Relaxed structures: C12H10Cl2CdN2O4

In C12H10Cl2CdN2O4, every Cl atom was replaced by Br or I. Each began in the structure of C12H10Cl2CdN2O4, and the atoms and the lattice relaxed within its symmetry.

C12H10Cl2CdN2O4 (P-1), relaxed in HSE06+D3 (VASP):
{"group": "P-1", "cell": {"a": 3.758, "b": 6.553, "c": 14.234, "alpha": 98.67, "beta": 94.81, "gamma": 94.43}, "sites": [["C", "2i", 0.183, 0.8662, 0.0993], ["C", "2i", 0.3149, 0.7612, 0.178], ["C", "2i", 0.3254, 0.866, 0.2706], ["C", "2i", 0.4261, 0.5618, 0.1637], ["C", "2i", 0.4584, 0.4083, 0.6672], ["C", "2i", 0.4604, 0.524, 0.7574], ["Cd", "1f", 0.5, 0, 0.5], ["Cl", "2i", 0.0136, 0.2224, 0.4366], ["H", "2i", 0.1098, 0.8489, 0.9636], ["H", "2i", 0.2389, 0.0207, 0.2845], ["H", "2i", 0.3671, 0.4697, 0.6039], ["H", "2i", 0.3703, 0.6779, 0.7644], ["H", "2i", 0.4225, 0.4767, 0.0922], ["N", "2i", 0.4377, 0.7834, 0.3462], ["O", "2i", 0.0503, 0.0332, 0.1146], ["O", "2i", 0.2154, 0.7694, 0.0134]]}

C12H10Br2CdN2O4 (P-1), relaxed in rVV10 (our DFT code):
{"group": "P-1", "cell": {"a": 3.865, "b": 6.699, "c": 14.297, "alpha": 99.57, "beta": 94.44, "gamma": 96.92}, "sites": [["Br", "2i", 0.0317, 0.2387, 0.4319], ["C", "2i", 0.1853, 0.8647, 0.0966], ["C", "2i", 0.317, 0.7608, 0.1731], ["C", "2i", 0.3328, 0.8636, 0.2673], ["C", "2i", 0.4217, 0.5652, 0.1562], ["C", "2i", 0.4598, 0.4057, 0.6739], ["C", "2i", 0.466, 0.5186, 0.7657], ["Cd", "1f", 0.5, 0, 0.5], ["H", "2i", 0.1031, 0.8512, 0.9611], ["H", "2i", 0.2528, 0.0153, 0.283], ["H", "2i", 0.3704, 0.4655, 0.6112], ["H", "2i", 0.3827, 0.6697, 0.7747], ["H", "2i", 0.4135, 0.4811, 0.0838], ["N", "2i", 0.4419, 0.7826, 0.3422], ["O", "2i", 0.0599, 0.028, 0.115], ["O", "2i", 0.2095, 0.7701, 0.0081]]}

C12H10Br2CdN2O4 (P-1), relaxed in r2SCAN+D3(BJ) (our DFT code):
{"group": "P-1", "cell": {"a": 3.827, "b": 6.749, "c": 14.174, "alpha": 99.04, "beta": 94.4, "gamma": 96.19}, "sites": [["Br", "2i", 0.0242, 0.2338, 0.4328], ["C", "2i", 0.1871, 0.8676, 0.0968], ["C", "2i", 0.3194, 0.7655, 0.1744], ["C", "2i", 0.3373, 0.8681, 0.2681], ["C", "2i", 0.4207, 0.5712, 0.1586], ["C", "2i", 0.4616, 0.3991, 0.6712], ["C", "2i", 0.4686, 0.5118, 0.7625], ["Cd", "1f", 0.5, 0, 0.5], ["H", "2i", 0.096, 0.8508, 0.9618], ["H", "2i", 0.2605, 0.0189, 0.2826], ["H", "2i", 0.3753, 0.4588, 0.608], ["H", "2i", 0.3876, 0.6617, 0.7704], ["H", "2i", 0.4108, 0.4877, 0.0866], ["N", "2i", 0.4443, 0.7879, 0.3437], ["O", "2i", 0.0686, 0.031, 0.114], ["O", "2i", 0.2027, 0.7712, 0.0093]]}

C12H10I2CdN2O4 (P-1), relaxed in rVV10 (our DFT code):
{"group": "P-1", "cell": {"a": 4.077, "b": 7.487, "c": 13.199, "alpha": 103.04, "beta": 95.54, "gamma": 91.58}, "sites": [["C", "2i", 0.2168, 0.1336, 0.9161], ["C", "2i", 0.3276, 0.4272, 0.8567], ["C", "2i", 0.3433, 0.2361, 0.8431], ["C", "2i", 0.4263, 0.5083, 0.7786], ["C", "2i", 0.4601, 0.1353, 0.752], ["C", "2i", 0.4771, 0.6041, 0.3122], ["Cd", "1f", 0.5, 0, 0.5], ["H", "2i", 0.0147, 0.8449, 0.9608], ["H", "2i", 0.2347, 0.5089, 0.9262], ["H", "2i", 0.4131, 0.5469, 0.3773], ["H", "2i", 0.418, 0.6559, 0.7859], ["H", "2i", 0.48, 0.9873, 0.7398], ["I", "2i", 0.0094, 0.232, 0.4262], ["N", "2i", 0.4601, 0.7875, 0.3252], ["O", "2i", 0.0927, 0.2373, 0.998], ["O", "2i", 0.2187, 0.963, 0.8993]]}

C12H10I2CdN2O4 (P-1), relaxed in r2SCAN+D3(BJ) (our DFT code):
{"group": "P-1", "cell": {"a": 4.057, "b": 7.497, "c": 13.175, "alpha": 102.09, "beta": 94.17, "gamma": 91.15}, "sites": [["C", "2i", 0.2158, 0.1312, 0.9154], ["C", "2i", 0.3371, 0.4207, 0.8535], ["C", "2i", 0.3432, 0.2312, 0.8405], ["C", "2i", 0.4368, 0.4996, 0.7741], ["C", "2i", 0.4508, 0.1296, 0.7487], ["C", "2i", 0.4757, 0.6134, 0.3171], ["Cd", "1f", 0.5, 0, 0.5], ["H", "2i", 0.0151, 0.8465, 0.9618], ["H", "2i", 0.2514, 0.503, 0.9235], ["H", "2i", 0.411, 0.5577, 0.3829], ["H", "2i", 0.4367, 0.6458, 0.7805], ["H", "2i", 0.4618, 0.9827, 0.737], ["I", "2i", 0.0082, 0.2295, 0.4276], ["N", "2i", 0.4688, 0.7951, 0.3294], ["O", "2i", 0.0931, 0.2342, 0.9963], ["O", "2i", 0.2172, 0.9633, 0.9003]]}

C12H10Br2CdN2O4 (P-1), held on the lattice of C12H10Cl2CdN2O4, relaxed in HSE06+D3 (VASP):
{"group": "P-1", "cell": {"a": 3.757, "b": 6.56, "c": 14.231, "alpha": 98.66, "beta": 94.72, "gamma": 94.48}, "sites": [["Br", "2i", 0.0194, 0.2373, 0.4319], ["C", "2i", 0.188, 0.8666, 0.0971], ["C", "2i", 0.3214, 0.7617, 0.1752], ["C", "2i", 0.3329, 0.867, 0.2676], ["C", "2i", 0.4311, 0.5624, 0.1606], ["C", "2i", 0.4547, 0.4067, 0.6704], ["C", "2i", 0.4556, 0.5229, 0.7604], ["Cd", "1f", 0.5, 0, 0.5], ["H", "2i", 0.1042, 0.8497, 0.9615], ["H", "2i", 0.248, 0.0219, 0.281], ["H", "2i", 0.3652, 0.4678, 0.607], ["H", "2i", 0.3661, 0.6767, 0.7672], ["H", "2i", 0.4263, 0.4771, 0.0892], ["N", "2i", 0.4428, 0.7847, 0.3432], ["O", "2i", 0.0585, 0.0344, 0.1135], ["O", "2i", 0.2139, 0.7698, 0.011]]}

C12H10Br2CdN2O4 (P-1), held on the lattice of C12H10Cl2CdN2O4, relaxed in rVV10 (our DFT code):
{"group": "P-1", "cell": {"a": 3.753, "b": 6.466, "c": 14.302, "alpha": 98.85, "beta": 94.17, "gamma": 96.08}, "sites": [["Br", "2i", 0.0375, 0.2454, 0.43], ["C", "2i", 0.1881, 0.8629, 0.097], ["C", "2i", 0.324, 0.7569, 0.1742], ["C", "2i", 0.3348, 0.8641, 0.2672], ["C", "2i", 0.4375, 0.5552, 0.1587], ["C", "2i", 0.4444, 0.4123, 0.6719], ["C", "2i", 0.4451, 0.5301, 0.7626], ["Cd", "1f", 0.5, 0, 0.5], ["H", "2i", 0.1075, 0.8488, 0.9613], ["H", "2i", 0.2476, 0.0205, 0.2813], ["H", "2i", 0.3508, 0.4723, 0.6087], ["H", "2i", 0.3523, 0.6853, 0.77], ["H", "2i", 0.4329, 0.4686, 0.087], ["N", "2i", 0.4478, 0.7814, 0.3428], ["O", "2i", 0.0534, 0.0316, 0.1144], ["O", "2i", 0.2184, 0.7655, 0.0096]]}

C12H10Br2CdN2O4 (P-1), held on the lattice of C12H10Cl2CdN2O4, relaxed in r2SCAN+D3(BJ) (our DFT code):
{"group": "P-1", "cell": {"a": 3.706, "b": 6.526, "c": 14.221, "alpha": 98.42, "beta": 94.75, "gamma": 95.56}, "sites": [["Br", "2i", 0.0265, 0.2406, 0.4307], ["C", "2i", 0.1919, 0.8672, 0.0974], ["C", "2i", 0.3262, 0.7627, 0.1758], ["C", "2i", 0.3363, 0.8687, 0.2683], ["C", "2i", 0.4364, 0.5628, 0.1617], ["C", "2i", 0.4511, 0.5221, 0.7587], ["C", "2i", 0.4522, 0.4057, 0.6687], ["Cd", "1f", 0.5, 0, 0.5], ["H", "2i", 0.1048, 0.8504, 0.9624], ["H", "2i", 0.2523, 0.0238, 0.2812], ["H", "2i", 0.3613, 0.6759, 0.765], ["H", "2i", 0.3641, 0.4661, 0.6049], ["H", "2i", 0.4321, 0.4775, 0.0904], ["N", "2i", 0.4444, 0.7863, 0.3445], ["O", "2i", 0.0618, 0.0347, 0.1134], ["O", "2i", 0.2178, 0.7693, 0.0113]]}
